Relaxed structures: Zn2SiO4

One point defect at a time was put into Zn2SiO4: Zn vacancy; Zn interstitial. The perfect cell has 28 atoms. Its lattice was held, and the atoms relaxed.

A neutral Zn vacancy in Zn2SiO4 (I-42d), 28-atom cell, spin-polarized, relaxed in PBE (Quantum ESPRESSO):
27
Lattice="0 0 -6.5088 0 7.1154 0 7.1154 0 0" pbc="T T T"
O 2.221 0.121 -5.866
O 4.942 6.994 -5.809
Zn 1.088 1.789 -5.663
O 4.918 3.739 -5.68
O 2.207 3.44 -5.582
Zn 6.011 5.298 -5.64
Si 3.566 0.016 -4.901
O 0 1.347 -4.162
O 0.12 5.748 -4.153
Zn 1.779 4.651 -4.068
O 3.557 1.347 -3.974
O 3.438 5.748 -3.983
Si 7.107 0.016 -3.235
O 1.351 3.44 -2.554
Zn 2.469 1.789 -2.473
O 5.755 3.739 -2.456
Zn 4.662 5.298 -2.497
O 1.337 0.121 -2.27
O 5.731 6.994 -2.327
Si 0 3.562 -1.593
O 3.374 4.893 -1.017
O 3.649 2.177 -0.933
Zn 5.337 1.14 -0.814
Zn 1.779 6.014 -0.814
O 7.024 2.177 -0.694
O 0.183 4.893 -0.61
Si 3.557 3.562 -0.035

A neutral Zn interstitial in Zn2SiO4 (I-42d), 28-atom cell, relaxed in PBE (Quantum ESPRESSO):
29
Lattice="0 0 -6.5088 0 7.1154 0 7.1154 0 0" pbc="T T T"
O 2.065 0.131 -5.978
O 4.827 7.045 -5.892
Zn 5.761 5.364 -5.787
O 4.999 3.582 -5.723
Zn 1.06 1.787 -5.515
O 2.242 3.424 -5.496
Zn 1.413 5.218 -5.071
Si 3.442 0.051 -5.026
O 3.118 5.827 -4.151
O 6.935 5.826 -4.218
O 6.832 1.453 -4.122
O 3.56 1.327 -4.021
Zn 5.22 2.642 -3.885
Zn 3.134 3.879 -3.489
Si 6.932 0.058 -3.268
O 1.24 0.115 -2.441
Zn 2.441 1.655 -2.396
O 1.474 3.439 -2.405
Zn 4.763 5.261 -2.42
O 5.941 3.694 -2.3
O 5.649 7.008 -2.254
Si 0.171 3.534 -1.432
Zn 1.851 6.022 -1.118
O 3.622 2.121 -0.884
Zn 5.387 1.223 -0.775
O 3.449 4.95 -0.822
O 0 2.13 -0.592
O 0.296 4.893 -0.438
Si 3.567 3.512 -0.019
